Relaxed structures: HfTi3O8

The amount of N in HfTi3O8 was varied, by putting it in place of one O atom (site 2 of 8) in cells of 36, 24 and 12 atoms. In each cell the atoms and the lattice relaxed.

N substituting for O (site 2 of 8) in HfTi3O8 (Cm), 4.17% N, spin-polarized, relaxed in PBEsol:
36
Lattice="-7.6928 3.655 0.0049 -4.3186 -7.3408 0.0049 -1.5389 5.5434 6.2339" pbc="T T T"
O -7.264 -4.234 0.03
O -8.561 -0.581 0.062
O -1.97 -0.645 0.057
Hf -10.139 -3.097 1.781
Hf -3.491 -3.077 1.765
Hf -4.687 0.552 1.776
Ti -7.133 -4.194 1.873
Ti -8.212 -0.545 1.915
Ti -9.354 3.176 1.915
O -6.544 -0.064 1.982
O -7.703 3.713 1.982
N -5.418 -3.668 2.061
O -2.61 1.192 2.148
O -8.06 -2.461 2.153
O -9.111 1.215 2.207
O -4.969 2.486 2.229
O -10.355 -1.172 2.282
O -3.787 -1.163 2.277
O -8.512 -0.618 4.049
O -9.643 3.067 4.049
O -10.944 0.652 4.076
O -4.404 0.651 4.059
O -3.139 3.047 4.055
O -5.53 4.322 4.059
O -7.078 1.839 4.191
O -5.958 -1.862 4.3
Ti -5.348 2.369 4.327
O -8.226 5.531 4.3
Ti -4.233 -1.311 4.356
Ti -8.793 1.312 4.446
Ti -6.49 6.042 4.356
Ti -9.957 4.973 4.518
Ti -3.384 4.969 4.513
O -5.182 2.42 6.079
O -11.577 2.453 6.082
O -6.139 6.147 6.077

N substituting for O (site 2 of 8) in HfTi3O8 (Cm), 6.25% N, spin-polarized, relaxed in PBEsol:
24
Lattice="6.5834 0.0153 -0.0138 -0.7024 1.788 -6.2316 -2.249 7.3342 0.0029" pbc="T T T"
O 2.906 4.911 -6.215
O 1.659 8.514 -6.202
Hf 0.097 6.057 -4.461
Ti 4.208 1.295 -4.362
Hf 1.159 2.356 -4.447
Ti 3.048 4.941 -4.372
O 5.875 1.797 -4.274
N 4.757 5.483 -4.172
O 3.275 2.989 -4.066
O 2.15 6.698 -4.052
O 0.949 4.297 -3.991
O -0.184 7.977 -3.969
O 3.908 1.201 -2.192
O 1.454 2.455 -2.186
O 2.76 4.855 -2.181
O 0.348 6.122 -2.162
O 5.362 3.662 -2.033
O 4.248 7.309 -1.954
Ti 0.518 4.175 -1.906
Ti -0.602 7.837 -1.871
Ti 3.646 3.122 -1.802
Ti 2.51 6.786 -1.758
O 1.972 0.637 -0.151
O 0.729 4.204 -0.156

N substituting for O (site 2 of 8) in HfTi3O8 (Cm), 12.5% N, spin-polarized, relaxed in PBEsol:
12
Lattice="-1.1259 3.6692 0 -5.5165 -3.7001 0.0326 -0.4391 1.8726 6.2207" pbc="T T T"
O -1.902 -0.584 0.038
Hf -4.715 0.56 1.792
Ti -2.853 3.139 1.878
N -1.128 3.669 2.035
O -2.639 1.197 2.228
O -3.843 -1.179 2.277
O -4.49 0.63 4.074
O -3.132 3.054 4.069
O -0.533 1.844 4.243
Ti -4.311 -1.323 4.339
Ti -2.26 1.314 4.433
O -5.167 2.429 6.08
